Relaxed structures from a DFT study of La on Si's site in SiC (F-43m)

They can include metastable forms and reference structures, such as a clean host or a free molecule. Learned potentials proposed many of the starting structures, and made any amorphous part.

A periodic cell (C36LaSi35, charge -1), relaxed in r2SCAN:
72
Lattice="0 -4.3567 8.7134 8.7134 0 4.3567 -4.3567 8.7134 0" pbc="T T T"
C -1.074 3.259 1.083
C 1.337 1.318 1.325
Si 2.24 0.036 2.23
Si 0.054 2.236 2.221
Si -2.174 4.356 2.173
Si 2.192 4.381 2.194
Si 0.001 6.538 2.179
C -1.07 1.096 3.226
C 1.095 -1.086 3.254
C 3.33 1.099 3.325
C 1.113 3.323 3.31
C -1.09 5.446 3.265
C 3.261 5.479 3.287
C 1.096 7.627 3.279
Si 0.007 0.022 4.317
Si -2.161 2.168 4.33
Si 6.486 2.243 4.315
Si 4.386 0.004 4.383
Si 2.201 2.195 4.367
Si 0.001 4.353 4.356
Si 4.336 4.395 4.364
Si -2.183 6.532 4.354
Si 2.124 6.493 4.409
C 3.269 -1.097 5.444
C 1.106 1.084 5.429
C -1.052 3.239 5.388
C -3.273 5.432 5.45
C 5.474 1.091 5.454
C 3.272 3.284 5.462
C 1.032 5.403 5.47
C 5.445 5.456 5.452
C 3.045 7.391 5.684
Si -0.039 -2.13 6.47
Si 2.182 -0.007 6.529
Si 0.01 2.157 6.518
Si 4.366 2.184 6.536
Si -2.142 4.303 6.479
Si -0.024 6.519 6.546
Si 6.494 -0.039 6.584
Si 2.163 4.348 6.556
Si 4.323 6.484 6.593
C -3.038 3.027 7.402
C 1.101 -1.118 7.618
C 5.38 -1.103 7.649
C -1.032 1.029 7.613
C 3.262 1.094 7.615
C 1.072 3.25 7.628
C 5.452 3.267 7.625
C -1.129 5.426 7.615
C 3.257 5.388 7.684
Si 6.508 -2.181 8.707
Si 2.233 -2.134 8.749
Si 0.028 -0.03 8.707
Si 4.353 0.007 8.708
Si -2.128 2.119 8.678
Si 2.175 2.175 8.719
Si 4.353 4.329 8.741
Si -0.038 4.35 8.691
C 7.623 -1.042 9.728
C 5.46 1.062 9.738
C 5.371 -3.265 9.754
C 3.299 -1.024 9.81
C 1.09 1.085 9.806
C -1.1 3.261 9.799
C 3.263 3.256 9.828
Si 2.115 4.395 10.841
Si 4.352 -2.149 10.895
Si 6.54 0.007 10.864
Si 4.394 2.127 10.85
C 7.376 -3.022 11.732
C 5.399 -1.015 11.978
La 8.703 -4.338 13.063

A periodic cell (C36LaSi35, charge +1), relaxed in r2SCAN:
72
Lattice="0 -4.3567 8.7134 8.7134 0 4.3567 -4.3567 8.7134 0" pbc="T T T"
C -1.071 3.241 1.078
C 1.287 1.183 1.273
Si 2.246 -0.026 2.238
Si 0.032 2.197 2.214
Si -2.165 4.339 2.194
Si 2.183 4.366 2.19
Si 0.017 6.519 2.194
C -1.072 1.102 3.249
C 1.113 -1.106 3.289
C 3.319 1.087 3.313
C 1.112 3.283 3.29
C -1.078 5.431 3.281
C 3.258 5.464 3.286
C 1.112 7.633 3.285
Si 0.025 0.029 4.321
Si -2.168 2.173 4.347
Si 6.428 2.295 4.35
Si 4.381 0 4.383
Si 2.203 2.175 4.371
Si 0.008 4.346 4.367
Si 4.331 4.393 4.38
Si -2.164 6.522 4.374
Si 2.158 6.496 4.396
C 1.106 1.08 5.445
C 5.482 1.09 5.448
C -1.066 3.239 5.43
C 3.28 -1.099 5.454
C 3.276 3.271 5.461
C -3.28 5.426 5.472
C 1.064 5.414 5.469
C 5.463 5.423 5.469
C 3.176 7.446 5.63
Si -0.01 -2.068 6.417
Si 2.189 -0.01 6.535
Si 0.015 2.153 6.54
Si 4.366 2.18 6.546
Si -2.135 4.325 6.512
Si -0.007 6.523 6.539
Si 6.534 -0.012 6.578
Si 2.181 4.344 6.558
Si 4.382 6.482 6.598
C -3.073 3.062 7.523
C 1.091 -1.131 7.625
C 5.417 -1.092 7.624
C -1.043 1.036 7.626
C 3.267 1.089 7.624
C 1.088 3.251 7.633
C 5.453 3.26 7.636
C -1.107 5.427 7.616
C 3.272 5.404 7.671
Si 2.228 -2.169 8.73
Si 6.522 -2.174 8.687
Si 0.026 -0.026 8.713
Si 4.355 0.006 8.705
Si -2.114 2.105 8.74
Si 2.178 2.168 8.724
Si -0.035 4.331 8.687
Si 4.357 4.333 8.735
C 5.365 -3.24 9.733
C 7.6 -1.018 9.72
C 3.272 -1.053 9.805
C 1.094 1.077 9.81
C 5.45 1.08 9.762
C -1.07 3.243 9.82
C 3.269 3.268 9.842
Si 2.06 4.366 10.787
Si 4.333 -2.16 10.89
Si 6.532 0.025 10.874
Si 4.372 2.124 10.881
C 7.249 -2.897 11.613
C 5.378 -1.007 11.956
La 8.555 -4.185 12.867

A periodic cell (C36LaSi35, charge +3), relaxed in r2SCAN:
72
Lattice="0 -4.3567 8.7134 8.7134 0 4.3567 -4.3567 8.7134 0" pbc="T T T"
C -1.071 3.268 1.069
C 1.286 1.256 1.259
Si 2.234 -0.026 2.212
Si 0.002 2.231 2.213
Si -2.161 4.354 2.185
Si 0.024 6.528 2.176
C -1.073 1.096 3.238
C 1.111 -1.098 3.27
C 3.303 1.109 3.296
C 1.122 3.289 3.291
C -1.069 5.449 3.265
C 3.275 5.471 3.285
C 1.138 7.639 3.287
Si 0.021 0.024 4.326
Si -2.172 2.176 4.342
Si 6.468 2.297 4.339
Si 4.376 -0.009 4.366
La 8.374 0.006 4.355
Si 2.194 2.178 4.372
Si -0.024 4.346 4.36
Si 4.343 4.374 4.369
Si 2.105 6.427 4.377
Si -2.148 6.535 4.357
C 3.286 -1.089 5.445
C 1.103 1.088 5.434
C 5.496 1.085 5.428
C -1.076 3.239 5.431
C -3.255 5.448 5.437
C 3.284 3.273 5.459
C 1.053 5.395 5.481
C 5.455 5.439 5.457
C 3.057 7.314 5.766
Si 0.038 -2.073 6.421
Si 2.199 0.012 6.522
Si 0.014 2.163 6.532
Si 4.374 2.187 6.542
Si -2.141 4.369 6.504
Si -0.02 6.525 6.539
Si 6.468 -0.006 6.639
Si 2.178 4.325 6.563
Si 4.394 6.428 6.648
C -3.088 3.109 7.476
C 1.1 -1.083 7.605
C -1.071 1.063 7.606
C 3.28 1.097 7.613
C 1.085 3.25 7.634
C 5.466 3.268 7.625
C -1.102 5.444 7.621
C 5.402 -1.118 7.654
C 3.26 5.383 7.69
Si 6.529 -2.184 8.71
Si 2.222 -2.134 8.691
Si 0.022 0.002 8.704
Si 4.344 0.009 8.706
Si -2.127 2.137 8.735
Si 2.184 2.17 8.709
Si -0.018 4.348 8.689
Si 4.377 4.327 8.738
C 7.62 -1.032 9.725
C 5.389 -3.245 9.763
C 3.275 -1.05 9.815
C 1.1 1.089 9.8
C 5.462 1.066 9.756
C -1.068 3.263 9.807
C 3.282 3.26 9.826
Si 2.107 4.363 10.78
Si 4.341 -2.16 10.882
Si 2.182 0.018 10.89
Si 6.543 0.011 10.861
Si 4.377 2.126 10.851
C 7.408 -2.955 11.661
C 5.404 -1.03 11.95

A periodic cell (C36LaSi35, atomic moments summing to 0.6 μB), relaxed in r2SCAN:
72
Lattice="0 -4.3567 8.7134 8.7134 0 4.3567 -4.3567 8.7134 0" pbc="T T T"
C -1.067 3.248 1.083
C 1.304 1.251 1.295
Si 2.235 0.009 2.225
Si 0.052 2.213 2.226
Si -2.168 4.349 2.185
Si 2.189 4.37 2.196
Si 0.009 6.527 2.184
C -1.071 1.093 3.238
C 1.107 -1.1 3.272
C 3.322 1.09 3.318
C 1.112 3.306 3.305
C -1.079 5.437 3.273
C 3.265 5.467 3.285
C 1.11 7.627 3.286
Si 0.018 0.023 4.318
Si -2.16 2.169 4.341
Si 6.446 2.283 4.347
Si 4.38 -0.001 4.381
Si 2.201 2.186 4.37
Si 0.007 4.348 4.365
Si 4.338 4.393 4.372
Si -2.168 6.527 4.362
Si 2.146 6.483 4.408
C 1.106 1.08 5.437
C -1.056 3.241 5.407
C 3.277 -1.1 5.451
C 5.48 1.083 5.451
C 3.278 3.275 5.461
C -3.269 5.425 5.459
C 1.049 5.407 5.471
C 5.459 5.438 5.461
C 3.108 7.41 5.662
Si -0.003 -2.087 6.428
Si 2.188 -0.008 6.531
Si 0.012 2.158 6.528
Si 4.367 2.181 6.542
Si -2.136 4.306 6.503
Si -0.014 6.518 6.544
Si 6.513 -0.038 6.589
Si 2.173 4.344 6.556
Si 4.353 6.483 6.592
C -3.069 3.061 7.468
C 1.097 -1.121 7.625
C 5.391 -1.098 7.64
C -1.04 1.038 7.622
C 3.266 1.09 7.62
C 1.081 3.251 7.632
C 5.457 3.259 7.631
C -1.116 5.429 7.618
C 3.268 5.392 7.678
Si 2.231 -2.156 8.747
Si 6.514 -2.178 8.687
Si 0.026 -0.021 8.712
Si 4.352 0.005 8.71
Si -2.132 2.127 8.704
Si 2.177 2.17 8.72
Si -0.036 4.342 8.69
Si 4.359 4.33 8.735
C 5.372 -3.249 9.747
C 7.608 -1.034 9.724
C 5.454 1.072 9.748
C 3.285 -1.036 9.807
C 1.097 1.08 9.811
C -1.082 3.252 9.811
C 3.272 3.257 9.832
Si 2.078 4.362 10.797
Si 4.333 -2.154 10.891
Si 6.537 0.026 10.866
Si 4.395 2.128 10.872
C 7.282 -2.923 11.629
C 5.393 -1.015 11.961
La 8.591 -4.248 12.978

A periodic cell (C36LaSi35, charge +2, atomic moments summing to 0.6 μB), relaxed in r2SCAN:
72
Lattice="0 -4.3567 8.7134 8.7134 0 4.3567 -4.3567 8.7134 0" pbc="T T T"
C -1.068 3.264 1.069
C 1.305 1.274 1.278
Si 2.249 -0.029 2.218
Si 0.007 2.243 2.225
Si -2.161 4.356 2.182
Si 0.02 6.521 2.169
C -1.073 1.095 3.237
C 1.109 -1.099 3.265
C 3.305 1.097 3.292
C 1.116 3.292 3.289
C -1.065 5.441 3.264
C 3.273 5.461 3.277
C 1.134 7.636 3.284
Si 0.025 0.027 4.324
Si -2.171 2.181 4.349
Si 6.462 2.302 4.338
Si 4.378 0 4.368
La 8.347 0.04 4.378
Si 2.198 2.183 4.37
Si -0.007 4.34 4.362
Si 4.344 4.379 4.372
Si 2.113 6.424 4.372
Si -2.147 6.528 4.356
C 3.287 -1.091 5.441
C 1.105 1.089 5.433
C 5.491 1.084 5.434
C -1.072 3.248 5.426
C -3.251 5.443 5.441
C 3.282 3.268 5.453
C 1.055 5.396 5.478
C 5.461 5.438 5.454
C 3.063 7.312 5.764
Si 0.036 -2.074 6.412
Si 2.199 0.01 6.518
Si 0.009 2.163 6.528
Si 4.371 2.189 6.542
Si -2.159 4.327 6.518
Si -0.018 6.518 6.537
Si 6.467 -0.006 6.642
Si 2.18 4.324 6.562
Si 4.397 6.425 6.642
C -3.144 3.148 7.527
C 1.105 -1.093 7.604
C -1.061 1.058 7.615
C 3.28 1.091 7.614
C 1.086 3.247 7.63
C 5.464 3.266 7.623
C -1.1 5.431 7.614
C 5.395 -1.118 7.65
C 3.264 5.382 7.686
Si 6.532 -2.179 8.706
Si 2.232 -2.141 8.679
Si 0.024 -0.002 8.693
Si 4.349 0.01 8.713
Si -2.146 2.149 8.698
Si 2.185 2.167 8.71
Si -0.017 4.341 8.688
Si 4.377 4.328 8.74
C 7.62 -1.028 9.723
C 5.396 -3.247 9.764
C 3.274 -1.062 9.807
C 1.103 1.082 9.798
C 5.448 1.077 9.762
C -1.072 3.255 9.801
C 3.28 3.256 9.821
Si 2.112 4.36 10.779
Si 4.342 -2.161 10.886
Si 2.184 0.012 10.891
Si 6.544 0.025 10.861
Si 4.395 2.147 10.873
C 7.404 -2.943 11.656
C 5.402 -1.029 11.95

A periodic cell (C36LaSi35, charge +1), relaxed in r2SCAN:
72
Lattice="0 -4.3567 8.7134 8.7134 0 4.3567 -4.3567 8.7134 0" pbc="T T T"
C -1.054 3.284 1.062
C 1.26 1.221 1.238
Si 2.241 0.031 2.199
Si 0.062 2.241 2.198
Si -2.143 4.38 2.174
Si 0.029 6.556 2.165
C -1.055 1.134 3.231
C 1.128 -1.067 3.266
C 3.327 1.12 3.293
C 1.123 3.328 3.285
C -1.056 5.472 3.262
C 3.279 5.495 3.269
C 1.138 7.67 3.273
Si 0.039 0.061 4.31
La 8.386 0.12 4.27
Si -2.152 2.21 4.336
Si 6.459 2.341 4.326
Si 4.39 0.035 4.362
Si 2.215 2.214 4.355
Si 0.015 4.375 4.353
Si 4.352 4.421 4.363
Si 2.14 6.479 4.371
Si -2.14 6.562 4.352
C 3.299 -1.063 5.439
C 1.12 1.119 5.427
C 5.505 1.119 5.426
C -1.058 3.281 5.419
C 3.296 3.304 5.446
C -3.249 5.47 5.442
C 1.068 5.437 5.471
C 5.478 5.463 5.45
C 3.125 7.391 5.709
Si 0.032 -2.038 6.406
Si 4.352 -2.161 6.536
Si 2.208 0.033 6.516
Si 0.024 2.192 6.521
Si 4.384 2.219 6.534
Si -2.144 4.355 6.515
Si 6.508 0.028 6.616
Si 2.193 4.365 6.55
Si 4.413 6.479 6.619
C -3.111 3.137 7.513
C 1.116 -1.077 7.601
C 5.416 -1.073 7.63
C -1.039 1.082 7.609
C 3.288 1.124 7.607
C 1.098 3.284 7.621
C 5.475 3.298 7.619
C -1.096 5.464 7.604
C 3.279 5.425 7.671
Si 2.216 -2.147 8.716
Si 6.537 -2.143 8.69
Si 0.037 0.019 8.69
Si 4.357 0.037 8.704
Si -2.125 2.173 8.7
Si 2.195 2.202 8.704
Si -0.022 4.372 8.674
Si 4.382 4.364 8.728
C 5.385 -3.211 9.734
C 7.626 -0.99 9.709
C 5.462 1.111 9.747
C 3.278 -1.029 9.791
C 1.113 1.114 9.791
C -1.06 3.285 9.801
C 3.286 3.296 9.817
Si 2.094 4.401 10.761
Si 4.342 -2.127 10.876
Si 2.195 0.041 10.887
Si 6.552 0.061 10.852
Si 4.402 2.17 10.865
C 7.336 -2.879 11.604
C 5.401 -0.982 11.938

A periodic cell (C72LaSi71, charge -1), relaxed in r2SCAN:
144
Lattice="-8.7134 -6.535 6.535 -8.7134 -6.535 -6.535 8.7134 -6.535 6.535" pbc="T T T"
C -10.038 -7.858 -5.209
Si -8.754 -8.763 -4.304
Si -6.485 -6.49 -4.304
C -5.461 -9.791 -3.276
C -7.631 -7.615 -3.277
C -9.807 -9.857 -3.211
C -5.394 -5.43 -3.211
Si -13.084 -10.895 -2.173
Si -8.715 -10.915 -2.152
Si -4.369 -10.875 -2.193
Si -10.901 -8.725 -2.167
Si -6.544 -8.703 -2.183
Si -4.337 -6.526 -2.154
C -9.81 -11.993 -1.075
C -5.439 -11.976 -1.091
C -11.992 -9.805 -1.083
C -7.62 -9.807 -1.087
C -3.321 -9.743 -1.103
C -9.797 -7.63 -1.092
C -5.465 -7.604 -1.089
C -3.25 -5.444 -1.073
Si -8.715 -13.067 0
Si -4.347 -13.067 0
Si -10.902 -10.893 0.001
Si -6.527 -10.893 -0.002
Si -2.23 -10.836 -0.041
Si -8.714 -8.72 -0.001
Si -4.378 -8.685 -0.007
Si -0.001 -8.715 -0.001
Si -6.556 -6.532 -0.001
Si -2.16 -6.532 0
Si -4.378 -4.378 0.005
Si -0.002 -4.349 0
Si -2.23 -2.228 0.04
C -14.174 -14.151 1.083
C -5.438 -14.159 1.091
C -11.991 -11.976 1.09
C -7.619 -11.993 1.074
C -3.256 -11.984 1.083
C -9.808 -9.807 1.084
C -5.437 -9.805 1.081
C -1.084 -9.806 1.082
C -7.631 -7.63 1.088
C -3.251 -7.62 1.072
C 1.082 -7.621 1.097
C -5.465 -5.46 1.087
C -1.085 -5.442 1.097
C -3.322 -3.321 1.101
C 1.081 -3.257 1.083
C 1.323 -11.741 1.326
Si -4.369 -15.26 2.192
Si -13.083 -15.24 2.172
Si -8.715 -15.219 2.151
Si -10.902 -13.065 2.174
Si -6.527 -13.07 2.174
Si -2.231 -13.108 2.231
Si -13.06 -10.874 2.192
Si -8.714 -10.916 2.15
Si -4.346 -10.895 2.172
Si 0.038 -10.836 2.23
Si -10.885 -8.705 2.181
Si -6.529 -8.726 2.164
Si -2.172 -8.714 2.171
Si 2.185 -8.698 2.192
Si -4.339 -6.538 2.153
Si -0.001 -6.532 2.187
Si -2.188 -4.366 2.193
Si 2.169 -4.35 2.171
C -7.623 -9.856 3.21
C -5.395 -7.634 3.209
C -7.62 -14.154 3.26
C -3.322 -14.169 3.323
C -11.991 -14.15 3.261
C -9.808 -11.982 3.26
C -5.438 -11.985 3.262
C -1.084 -11.984 3.259
C -11.968 -9.791 3.275
C -3.254 -9.808 3.258
C 1.09 -9.742 3.323
C -9.798 -7.615 3.274
C -1.095 -7.617 3.274
C 3.275 -7.614 3.272
C -3.279 -5.451 3.272
C 1.093 -5.446 3.274
Si -8.753 -17.372 4.303
Si -10.9 -15.233 4.341
Si -8.714 -13.067 4.347
Si -6.529 -10.901 4.341
Si -8.677 -8.764 4.304
Si -4.347 -8.725 4.341
Si -6.486 -6.575 4.302
Si -6.543 -15.25 4.363
Si -4.378 -13.073 4.381
Si -0.001 -13.067 4.351
Si -10.885 -10.885 4.363
Si -2.172 -10.896 4.351
Si 2.185 -10.873 4.368
Si -0.001 -8.683 4.383
Si 4.367 -8.704 4.362
Si -2.189 -6.534 4.36
Si 2.186 -6.53 4.36
C -10.039 -18.276 5.207
C -7.392 -7.858 5.208
C -9.797 -14.157 5.437
C -7.632 -11.977 5.437
C -3.25 -11.995 5.446
C 1.081 -11.969 5.444
C -5.394 -9.856 5.432
C -1.095 -9.793 5.448
C -3.278 -7.624 5.442
C -7.631 -16.342 5.451
C -5.465 -14.155 5.462
C -9.798 -9.792 5.452
C 3.276 -9.794 5.453
C 1.094 -7.607 5.46
C 5.457 -7.615 5.451
C -5.461 -5.45 5.45
La -8.716 -19.599 6.531
Si -4.338 -15.221 6.541
Si -6.555 -13.067 6.534
Si -2.16 -13.068 6.534
Si -4.338 -10.914 6.528
Si -0.001 -10.88 6.534
Si -6.487 -8.764 6.493
Si -2.19 -8.707 6.531
Si 2.187 -8.706 6.537
Si -4.369 -6.533 6.534
Si -6.486 -17.371 6.575
C -5.395 -16.278 7.636
C -3.25 -14.139 7.623
C -5.465 -11.979 7.607
C -1.084 -11.97 7.624
C -3.279 -9.795 7.616
C 1.092 -9.793 7.619
C -1.097 -7.608 7.609
Si -4.379 -13.061 8.688
Si -0.001 -13.068 8.717
Si -2.187 -10.875 8.7
Si 2.169 -10.896 8.716
C -3.322 -11.966 9.744
C -1.093 -9.743 9.745
C 1.082 -11.985 9.809
C 3.252 -9.808 9.809
Si -2.231 -13.026 10.838

A periodic cell (C72LaSi71, charge +1), relaxed in r2SCAN:
144
Lattice="-8.7134 -6.535 6.535 -8.7134 -6.535 -6.535 8.7134 -6.535 6.535" pbc="T T T"
Si -6.48 -6.541 -4.301
C -7.617 -7.628 -3.258
C -5.405 -5.439 -3.223
Si -13.066 -10.892 -2.177
Si -4.391 -10.871 -2.196
Si -10.884 -8.728 -2.171
Si -6.539 -8.711 -2.169
Si -8.704 -6.541 -2.174
Si -4.342 -6.526 -2.155
C -11.982 -9.805 -1.085
C -7.617 -9.809 -1.08
C -3.341 -9.723 -1.12
C -9.793 -7.632 -1.088
C -5.464 -7.602 -1.083
C -3.252 -5.446 -1.071
Si -4.356 -13.067 -0.002
Si -10.893 -10.893 0.001
Si -6.53 -10.894 0.003
Si -2.295 -10.776 -0.014
Si -8.709 -8.719 0.002
Si -4.392 -8.672 0.007
Si -0.003 -8.71 -0.003
Si -6.551 -6.527 0.004
Si -2.164 -6.533 0.006
Si -4.364 -4.37 0.007
Si 0.009 -4.362 0.007
Si -2.196 -2.224 0.027
C -11.985 -11.975 1.089
C -7.617 -11.989 1.086
C -3.248 -11.983 1.076
C -9.8 -9.804 1.092
C -5.438 -9.805 1.088
C -1.085 -9.82 1.075
C -7.628 -7.625 1.096
C -3.256 -7.625 1.086
C 1.086 -7.63 1.09
C -5.456 -5.453 1.095
C -1.081 -5.448 1.098
C -3.292 -3.296 1.102
C 1.097 -3.279 1.095
C 1.281 -11.863 1.274
C -1.198 -1.262 1.26
Si -10.897 -13.061 2.172
Si -6.525 -13.072 2.177
Si -2.193 -13.094 2.222
Si -13.061 -10.889 2.192
Si -8.713 -10.909 2.164
Si -4.35 -10.893 2.182
Si 0.021 -10.873 2.226
Si -10.887 -8.717 2.181
Si -6.531 -8.721 2.169
Si -2.174 -8.715 2.183
Si 2.183 -8.705 2.185
Si -4.341 -6.533 2.168
Si 0.004 -6.537 2.186
Si -2.172 -4.364 2.193
Si 2.175 -4.366 2.179
Si 0.006 -2.225 2.226
C -7.614 -9.832 3.237
C -5.416 -7.638 3.235
C -5.45 -16.343 3.274
C -7.619 -14.159 3.263
C -3.29 -14.172 3.294
C -11.989 -14.141 3.261
C -9.804 -11.982 3.265
C -5.434 -11.989 3.263
C -1.08 -11.989 3.269
C -11.97 -9.799 3.275
C -3.256 -9.81 3.264
C 1.097 -9.774 3.295
C -9.798 -7.608 3.29
C -1.088 -7.626 3.271
C 3.275 -7.623 3.27
C 1.096 -5.455 3.276
C -3.269 -5.449 3.271
C -1.079 -3.308 3.308
C 3.251 -3.257 3.259
Si -8.733 -17.308 4.243
Si -10.908 -15.209 4.338
Si -8.712 -13.069 4.349
Si -8.695 -8.771 4.334
Si -6.475 -6.555 4.329
Si -6.533 -15.25 4.356
Si -4.362 -13.077 4.369
Si -10.887 -10.895 4.362
Si -6.522 -10.905 4.352
Si -2.172 -10.897 4.36
Si 2.189 -10.887 4.367
Si -4.345 -8.728 4.354
Si 0 -8.699 4.373
Si 4.363 -8.717 4.358
Si -2.18 -6.535 4.359
Si 2.184 -6.538 4.36
Si 0.006 -4.377 4.378
C -10.176 -18.149 5.085
C -7.417 -7.828 5.321
C -7.638 -16.355 5.449
C -9.799 -14.159 5.441
C -7.627 -11.982 5.437
C -3.25 -12 5.446
C 1.086 -11.971 5.448
C -5.401 -9.851 5.439
C -1.091 -9.799 5.448
C -3.272 -7.624 5.44
C 5.465 -7.611 5.449
C 3.274 -5.444 5.445
C -5.454 -14.164 5.454
C -9.795 -9.805 5.456
C 3.278 -9.799 5.453
C 1.097 -7.62 5.456
C -5.444 -5.451 5.452
C -1.089 -5.454 5.455
Si -4.341 -15.238 6.535
Si -6.55 -13.074 6.528
Si -2.163 -13.077 6.534
Si -4.339 -10.917 6.527
Si 0 -10.884 6.534
Si -6.471 -8.778 6.548
Si -2.184 -8.706 6.527
Si 2.188 -8.712 6.537
Si -4.352 -6.541 6.541
Si 0.002 -6.53 6.53
Si -6.481 -17.401 6.558
C -5.416 -16.305 7.636
C -3.255 -14.155 7.626
C -5.463 -11.986 7.604
C -1.086 -11.976 7.626
C -3.276 -9.796 7.607
C 1.093 -9.799 7.625
C -5.436 -7.63 7.63
C -1.095 -7.604 7.605
C 3.278 -7.624 7.624
Si -4.391 -13.077 8.674
Si -0.003 -13.067 8.712
Si -2.194 -10.873 8.676
Si 2.18 -10.89 8.716
Si -4.354 -8.713 8.714
Si 0.005 -8.671 8.672
Si 4.352 -8.72 8.721
C -3.341 -11.948 9.727
C -1.118 -9.726 9.726
C 1.074 -11.984 9.824
Si -2.296 -13.053 10.779
La -0.145 -12.893 12.859

A periodic cell (C72LaSi71, atomic moments summing to 0.6 μB), relaxed in r2SCAN:
144
Lattice="-8.7134 -6.535 6.535 -8.7134 -6.535 -6.535 8.7134 -6.535 6.535" pbc="T T T"
C -9.99 -7.822 -5.246
Si -8.739 -8.753 -4.314
Si -6.496 -6.508 -4.314
C -5.468 -9.789 -3.279
C -7.63 -7.617 -3.271
C -9.805 -9.845 -3.223
C -5.407 -5.432 -3.224
Si -13.08 -10.891 -2.177
Si -8.717 -10.909 -2.158
Si -4.39 -10.869 -2.198
Si -10.899 -8.722 -2.171
Si -6.549 -8.702 -2.181
Si -4.347 -6.521 -2.16
C -14.172 -11.981 -1.088
C -9.811 -11.988 -1.081
C -5.445 -11.974 -1.094
C -11.992 -9.802 -1.086
C -7.624 -9.804 -1.086
C -3.334 -9.732 -1.116
C -9.8 -7.627 -1.092
C -5.469 -7.601 -1.09
C -3.257 -5.442 -1.077
Si -8.717 -13.062 -0.005
Si -4.358 -13.063 -0.005
Si -10.903 -10.89 -0.002
Si -6.534 -10.889 -0.003
Si -2.28 -10.788 -0.006
Si -8.717 -8.715 -0.003
Si -4.391 -8.674 -0.002
Si -0.007 -8.706 -0.005
Si -6.558 -6.526 -0.002
Si -2.168 -6.527 -0.001
Si -4.377 -4.372 0.002
Si -0.002 -4.35 0
Si -2.218 -2.226 0.037
C -14.168 -14.154 1.085
C -5.44 -14.154 1.087
C -11.993 -11.973 1.086
C -7.623 -11.989 1.076
C -3.258 -11.981 1.08
C -9.808 -9.803 1.084
C -5.443 -9.801 1.081
C -1.087 -9.807 1.079
C -7.634 -7.624 1.089
C -3.258 -7.618 1.074
C 1.078 -7.622 1.091
C -5.465 -5.454 1.087
C -1.088 -5.441 1.093
C -3.315 -3.308 1.097
C 1.083 -3.263 1.085
C 1.288 -11.791 1.29
Si -8.714 -15.208 2.14
Si -4.368 -15.254 2.186
Si -13.084 -15.239 2.171
Si -10.905 -13.058 2.169
Si -6.53 -13.066 2.172
Si -2.218 -13.104 2.229
Si -13.066 -10.878 2.188
Si -8.716 -10.909 2.154
Si -4.356 -10.889 2.178
Si 0.033 -10.851 2.228
Si -10.89 -8.71 2.175
Si -6.535 -8.719 2.167
Si -2.179 -8.708 2.177
Si 2.179 -8.699 2.185
Si -4.344 -6.533 2.157
Si -0.005 -6.53 2.182
Si -2.186 -4.361 2.19
Si 2.165 -4.352 2.17
C -9.825 -16.268 3.2
C -7.625 -9.844 3.218
C -5.408 -7.63 3.218
C -5.46 -16.339 3.271
C -7.624 -14.152 3.259
C -3.314 -14.165 3.311
C -11.996 -14.142 3.257
C -9.81 -11.979 3.259
C -5.442 -11.983 3.261
C -1.088 -11.981 3.262
C -11.973 -9.792 3.272
C -3.26 -9.805 3.259
C 1.087 -9.75 3.31
C -9.8 -7.611 3.276
C -1.097 -7.617 3.27
C 3.27 -7.615 3.268
C -3.279 -5.446 3.268
C 1.088 -5.446 3.271
Si -8.72 -17.324 4.257
Si -10.909 -15.213 4.337
Si -8.717 -13.063 4.345
Si -6.531 -10.897 4.344
Si -8.68 -8.763 4.317
Si -4.353 -8.722 4.345
Si -6.487 -6.57 4.317
Si -6.539 -15.243 4.356
Si -4.376 -13.071 4.375
Si -0.002 -13.067 4.352
Si -10.889 -10.886 4.359
Si -2.177 -10.893 4.354
Si 2.182 -10.876 4.363
Si -0.004 -8.686 4.375
Si 4.358 -8.71 4.356
Si -2.19 -6.531 4.357
Si 2.179 -6.53 4.356
C -10.147 -18.17 5.104
C -7.424 -7.827 5.258
C -7.636 -16.342 5.449
C -9.803 -14.152 5.435
C -7.633 -11.976 5.435
C -3.256 -11.992 5.445
C 1.079 -11.967 5.442
C -9.802 -9.794 5.449
C -5.407 -9.845 5.435
C -1.097 -9.791 5.446
C 3.272 -9.793 5.449
C -3.28 -7.62 5.439
C 5.455 -7.612 5.448
C -5.464 -14.155 5.457
C 1.09 -7.609 5.455
Si -4.343 -15.225 6.537
Si -6.557 -13.066 6.529
Si -2.167 -13.068 6.53
Si -4.346 -10.909 6.523
Si -0.004 -10.878 6.53
Si -6.495 -8.756 6.511
Si -2.192 -8.703 6.525
Si 2.183 -8.704 6.532
Si -4.368 -6.533 6.534
Si -6.488 -17.385 6.571
C -5.408 -16.286 7.631
C -3.256 -14.142 7.622
C -5.468 -11.978 7.604
C -1.089 -11.968 7.621
C -3.283 -9.791 7.609
C 1.089 -9.791 7.618
C -1.101 -7.603 7.604
Si -4.391 -13.066 8.677
Si -0.006 -13.063 8.708
Si -2.195 -10.87 8.68
Si 2.173 -10.889 8.71
C -3.334 -11.951 9.735
C 1.077 -11.982 9.81
Si -2.279 -13.061 10.791
La -0.107 -12.961 12.959
